Monoclinic Hf5Zr3N4 from first principles

This crystal was modelled from Hf2N (P-3m1) by replacing 37.5% of the Hf by Zr in an ordered pattern.

r2SCAN: meta-GGA DFT, gave the structure
PBEsol: plane-wave DFT, relaxed for itself
PET-OMAD-S: machine-learned potential, relaxed for itself

Computing times, on virtual CPUs of a shared Intel Xeon server
Method | k-points | One run
r2SCAN | 7×6×6 | 4.2 min on 2 CPUs
PBEsol | 7×6×6 | 4.9 min on 1 CPU
r2SCAN+SOC | 7×6×6 | 4.1 min on 6 CPUs
PET-OMAD-S | n/a | under 1 s on 1 CPU
One run is the wall time to compute the 12-atom cell from scratch, at fixed geometry with those k-points, plus any analysis of its bands, orbitals and charges, which differs between methods.

The density of states is a broadened average over interpolated bands, and can be 20% or more from the value at the Fermi level itself.

The crystal is monoclinic (Cm). Its primitive cell in extended XYZ format, in Å:
12
Lattice="-0.0016 -0.0009 5.201 6.4938 -0.0015 -0.002 -3.2482 5.6261 0" pbc="T T T"
N 3.243 5.602 5.188
N 4.849 2.821 5.188
N 3.248 0 0.005
N 1.64 2.822 5.189
Zr -0.006 1.872 1.281
Zr -1.627 4.687 1.331
Zr 4.871 0.937 3.878
Hf 3.254 1.875 1.246
Hf 1.627 4.694 1.246
Hf 1.617 0.928 3.961
Hf -0.012 3.749 3.961
Hf 3.252 3.753 3.919

At 0 K, PBEsol finds no imaginary vibration at the zone centre.

Property | r2SCAN | PBEsol | PET-OMAD-S
Formation energy (eV/atom) | −1.357 | −1.329 | −1.381
Volume per atom (Å³) | 15.83 | 15.48 | 15.40
Bulk modulus (GPa) | 176 | 173 | 160
Density of states within 0.4 eV of E_F (states/eV per atom) | 0.63 | 0.71 | n/a
Shear modulus (GPa) | 94 | 75 | 83
Debye temperature from elasticity (K) | 391 | 350 | 367

It has no band gap in r2SCAN, and the states at the Fermi level are mainly Hf d and Zr d.